MoCrSe4 (P-6m2)

This crystal was modelled from MoCrTe4 (P-6m2; itself made from MoTe2 by substitution) by replacing Te by Se.

VASP relaxed the cell in rev-vdW-DF2, with PBE PAW potentials (Cr_pv, Se, Mo_sv), a 500 eV cutoff, Gaussian smearing of 0.1 eV. That geometry also served for r2SCAN (GPAW) and LDA (GPAW).

Computing times, on virtual CPUs of a shared server
Method | k-points | One run
rev-vdW-DF2 (VASP) | 9×9×2 | not given
LDA (GPAW) | 9×9×2 | 81 s on 2 CPUs
r2SCAN (GPAW) | 9×9×2 | 3.7 min on 2 CPUs
One run is the wall time to compute the 6-atom cell from scratch, at fixed geometry with those k-points, plus any analysis of its bands, orbitals and charges, which differs between methods.

The properties listed below are for a state with no moment on Cr.

Property | Method and value
Band gap (eV) | rev-vdW-DF2 gives 0.36, r2SCAN gives 0.42, LDA gives 0.36
Formation energy (eV/atom) | rev-vdW-DF2 gives −0.578
Volume per atom (Å³) | rev-vdW-DF2 gives 19.68
Bulk modulus (GPa) | rev-vdW-DF2 gives 48
Harmonic-mean electron mass (m_e) | r2SCAN gives 1.408, LDA gives 1.403
Harmonic-mean hole mass (m_e) | r2SCAN gives 1.38, LDA gives 1.44
Shear modulus (GPa) | rev-vdW-DF2 gives 34
Highest TO phonon at Γ (cm⁻¹) | rev-vdW-DF2 gives 385

In rev-vdW-DF2 the gap is indirect; the valence edge is mainly Cr d and Mo d; the conduction edge is mainly Cr d.

At 0 K, rev-vdW-DF2 finds no imaginary vibration at the zone centre.

The crystal is hexagonal (P-6m2). Its primitive cell in extended XYZ format, in Å:
6
Lattice="3.2533 0 0 -1.6267 2.8175 0 0 0 12.8818" pbc="T T T"
Cr 0 1.878 6.441
Mo 0 0 0
Se 0 0 7.997
Se 0 1.878 1.696
Se 0 1.878 11.186
Se 0 0 4.885

Cr has 6 Se at 2.44 Å; Mo has 6 Se at 2.53 Å.